Relaxed structures: Ba3AgSb2O9

One point defect at a time was put into Ba3AgSb2O9: Ag-on-Sb antisite; H interstitial. The perfect cell has 45 atoms. Its lattice was held, and the atoms relaxed.

Ba3AgSb2O9 (P-3m1), relaxed in r2SCAN:
{"group": "P-3m1", "cell": {"a": 5.859, "c": 7.269}, "sites": [["Ag", "1a", 0, 0, 0], ["Ba", "1b", 0, 0, 0.5], ["Ba", "2d", "1/3", "2/3", 0.1513], ["O", "3f", 0, 0.5, 0.5], ["O", "6i", 0.1749, 0.3499, 0.8146], ["Sb", "2d", "1/3", "2/3", 0.6634]]}

Ba3AgSb2O9 (P-3m1), relaxed in PBEsol:
{"group": "P-3m1", "cell": {"a": 5.838, "c": 7.231}, "sites": [["Ag", "1a", 0, 0, 0], ["Ba", "1b", 0, 0, 0.5], ["Ba", "2d", "1/3", "2/3", 0.1518], ["O", "3f", 0, 0.5, 0.5], ["O", "6i", 0.1735, 0.347, 0.8178], ["Sb", "2d", "1/3", "2/3", 0.6652]]}

Ba3AgSb2O9 (P-3m1), relaxed in r2SCAN+D4:
{"group": "P-3m1", "cell": {"a": 5.843, "c": 7.25}, "sites": [["Ag", "1a", 0, 0, 0], ["Ba", "1b", 0, 0, 0.5], ["Ba", "2d", "1/3", "2/3", 0.8488], ["O", "3f", 0, 0.5, 0.5], ["O", "6i", 0.1747, 0.3495, 0.1853], ["Sb", "2d", "1/3", "2/3", 0.3366]]}

A neutral Ag-on-Sb antisite in Ba3AgSb2O9 (P-3m1), 45-atom cell, relaxed in r2SCAN:
{"group": "R3", "cell": {"a": 10.147, "c": 21.807}, "sites": [["Ag", "3a", 0, 0, 0.4425], ["Ag", "9b", 0.0005, 0.6659, 0.3333], ["Ba", "3a", 0, 0, 0.2835], ["Ba", "3a", 0, 0, 0.613], ["Ba", "3a", 0, 0, 0.9497], ["Ba", "9b", 0.0006, 0.3291, 0.386], ["Ba", "9b", 0.0084, 0.6673, 0.1655], ["O", "9b", 0.0001, 0.8308, 0.3873], ["O", "9b", 0.0013, 0.4931, 0.6064], ["O", "9b", 0.0013, 0.1849, 0.5], ["O", "9b", 0.0033, 0.843, 0.0612], ["O", "9b", 0.0053, 0.1653, 0.8348], ["O", "9b", 0.1588, 0.3336, 0.2732], ["O", "9b", 0.1595, 0.1567, 0.728], ["O", "9b", 0.1602, 0.335, 0.6076], ["O", "9b", 0.1665, 0.0061, 0.1676], ["Sb", "3a", 0, 0, 0.1136], ["Sb", "3a", 0, 0, 0.78], ["Sb", "9b", 0.001, 0.3362, 0.5551]]}

A neutral Ag-on-Sb antisite in Ba3AgSb2O9 (P-3m1), 45-atom cell, relaxed in PBEsol:
{"group": "R3", "cell": {"a": 10.112, "c": 21.692}, "sites": [["Ag", "3a", 0, 0, 0.4431], ["Ag", "9b", 0.0003, 0.6659, 0.3334], ["Ba", "3a", 0, 0, 0.2845], ["Ba", "3a", 0, 0, 0.6131], ["Ba", "3a", 0, 0, 0.9493], ["Ba", "9b", 0.0005, 0.3271, 0.386], ["Ba", "9b", 0.0086, 0.6671, 0.1653], ["O", "9b", 0.0003, 0.8321, 0.3881], ["O", "9b", 0.0003, 0.4942, 0.9409], ["O", "9b", 0.0004, 0.4935, 0.6076], ["O", "9b", 0.0005, 0.1821, 0.5], ["O", "9b", 0.0036, 0.8419, 0.0598], ["O", "9b", 0.0054, 0.1659, 0.8344], ["O", "9b", 0.1609, 0.3347, 0.6079], ["O", "9b", 0.161, 0.1577, 0.7265], ["O", "9b", 0.1668, 0.0056, 0.1672], ["Sb", "3a", 0, 0, 0.1128], ["Sb", "3a", 0, 0, 0.7792], ["Sb", "9b", 0.0005, 0.3355, 0.5555]]}

A neutral Ag-on-Sb antisite in Ba3AgSb2O9 (P-3m1), 45-atom cell, relaxed in r2SCAN+D4:
{"group": "R3", "cell": {"a": 10.12, "c": 21.751}, "sites": [["Ag", "3a", 0, 0, 0.1092], ["Ag", "9b", 0.0005, 0.6658, 0], ["Ba", "3a", 0, 0, 0.2796], ["Ba", "3a", 0, 0, 0.6164], ["Ba", "3a", 0, 0, 0.9502], ["Ba", "9b", 0.0006, 0.329, 0.0526], ["Ba", "9b", 0.0085, 0.6673, 0.8322], ["O", "9b", 0.0001, 0.8307, 0.054], ["O", "9b", 0.0013, 0.1846, 0.1666], ["O", "9b", 0.0015, 0.4935, 0.273], ["O", "9b", 0.0033, 0.8428, 0.7278], ["O", "9b", 0.0051, 0.1653, 0.5014], ["O", "9b", 0.1589, 0.3334, 0.9399], ["O", "9b", 0.1597, 0.1571, 0.3946], ["O", "9b", 0.1602, 0.3349, 0.2743], ["O", "9b", 0.1666, 0.0062, 0.8343], ["Sb", "3a", 0, 0, 0.4466], ["Sb", "3a", 0, 0, 0.7802], ["Sb", "9b", 0.001, 0.3362, 0.2218]]}

A neutral H interstitial in Ba3AgSb2O9 (P-3m1), 45-atom cell, relaxed in r2SCAN:
46
Lattice="5.8586 0 7.2689 -2.9293 5.0737 7.2689 -2.9293 -5.0737 7.2689" pbc="T T T"
Ba -0.032 -0.023 3.602
O 2.88 0.006 3.685
O -1.64 -0.928 5.872
O 1.526 -0.941 5.939
O 0.048 1.746 5.886
Ag -0.03 -0.021 7.228
Ag -2.919 5.051 7.245
Ba -2.969 -1.712 8.342
Ba 2.922 -1.711 8.355
Ba -0.013 3.367 8.37
O -1.295 -4.273 8.54
O -0.059 -1.789 8.581
O 1.586 0.888 8.606
O -1.51 0.951 8.574
O -2.981 3.295 8.612
O 4.376 0.96 8.687
Sb -0.046 -3.38 9.725
Sb -2.947 1.671 9.676
Sb 2.933 1.71 9.723
O -1.656 -2.613 10.705
Ba -0.035 0.067 10.682
O -2.896 -0.012 10.869
O 2.887 -0.047 10.873
O 1.394 2.52 10.861
O -1.523 2.553 10.886
O 1.273 -2.428 11.008
O 4.279 2.56 11.015
Sb 2.909 -1.743 12.002
Sb -2.852 -1.715 12.064
Sb -0.029 3.34 12.083
H 0.605 -1.065 12.9
O -1.223 -1.084 12.957
O 2.845 -3.318 13.13
O 1.522 -0.857 13.176
O -4.093 -0.83 13.236
O -0.048 1.715 13.16
O 1.396 4.098 13.182
Ba -2.972 1.72 13.419
Ba 2.933 1.699 13.424
Ba -0.033 -3.576 13.486
Ag -0.16 0.049 14.62
O 1.574 0.832 15.844
O -0.015 -1.747 15.896
O -1.443 0.995 16.1
O 1.395 2.472 18.112
Ba -0.005 -0.038 18.192

A neutral H interstitial in Ba3AgSb2O9 (P-3m1), 45-atom cell, relaxed in PBEsol:
46
Lattice="5.838 0 7.2307 -2.919 5.0559 7.2307 -2.919 -5.0559 7.2307" pbc="T T T"
Ba -0.037 -0.036 3.586
O 2.902 -0.003 3.659
O -1.614 -0.928 5.844
O 1.507 -0.903 5.918
O 0.054 1.726 5.887
Ag -0.029 -0.019 7.19
Ba -2.975 -1.678 8.287
Ba 2.934 -1.688 8.302
Ba -0.037 3.316 8.338
O -1.178 -4.316 8.431
O -0.07 -1.765 8.509
O 1.596 0.859 8.529
O -1.473 0.975 8.501
O 4.414 1.005 8.622
O -2.988 3.307 8.554
Sb -2.951 1.658 9.605
Sb -0.023 -3.362 9.669
Sb 2.929 1.706 9.661
O -1.72 -2.661 10.583
Ba -0.036 0.075 10.613
O 2.897 -0.073 10.777
O -2.867 -0.031 10.794
O 1.364 2.463 10.812
O -1.543 2.559 10.827
O 1.168 -2.38 11.031
O 4.225 2.554 11.003
Sb -2.824 -1.721 12.001
Sb 2.875 -1.734 11.951
Sb -0.036 3.323 12.031
O -1.133 -1.131 12.842
H 0.575 -1.039 12.849
O 2.812 -3.319 13.088
O 1.511 -0.803 13.129
O -0.117 1.697 13.131
O 1.414 4.055 13.137
O -4.037 -0.801 13.197
Ba -2.989 1.75 13.323
Ba -0.016 -3.573 13.411
Ba 2.9 1.68 13.353
Ag -5.803 -0.016 14.442
Ag -0.28 0.047 14.549
O 1.582 0.793 15.711
O -0.042 -1.711 15.809
O -1.288 1.107 16.111
O 1.359 2.422 18.015
Ba 0.007 -0.055 18.122

A neutral H interstitial in Ba3AgSb2O9 (P-3m1), 45-atom cell, relaxed in r2SCAN+D4:
46
Lattice="5.8429 0 7.2503 -2.9215 5.0601 7.2503 -2.9215 -5.0601 7.2503" pbc="T T T"
Ba -0.032 -0.023 3.594
O 2.874 0.006 3.676
O -1.634 -0.923 5.859
O 1.521 -0.937 5.924
O 0.047 1.739 5.873
Ag -0.029 -0.021 7.21
Ag -2.91 5.038 7.226
Ba -2.962 -1.707 8.319
Ba 2.915 -1.705 8.332
Ba -0.013 3.357 8.347
O -1.289 -4.265 8.516
O -0.059 -1.783 8.557
O -1.505 0.947 8.55
O 1.581 0.882 8.582
O -2.974 3.288 8.588
O 4.367 0.955 8.664
Sb -0.046 -3.371 9.701
Sb -2.94 1.667 9.651
Sb 2.925 1.705 9.698
O -1.652 -2.607 10.676
Ba -0.035 0.066 10.656
O -2.888 -0.011 10.843
O 2.879 -0.045 10.846
O 1.391 2.512 10.833
O -1.518 2.547 10.857
O 1.268 -2.42 10.982
O 4.268 2.555 10.987
Sb -2.845 -1.711 12.032
Sb 2.9 -1.737 11.972
Sb -0.028 3.331 12.051
O -1.217 -1.082 12.923
H 0.598 -1.06 12.869
O 2.837 -3.311 13.098
O 1.516 -0.853 13.143
O -0.049 1.707 13.125
O 1.395 4.087 13.149
O -4.083 -0.826 13.204
Ba -2.964 1.716 13.385
Ba 2.924 1.693 13.391
Ba -0.032 -3.565 13.453
Ag -0.165 0.049 14.582
O 1.568 0.828 15.802
O -0.014 -1.742 15.853
O -1.434 0.995 16.061
Ba -0.005 -0.038 18.147
O 1.392 2.465 18.066
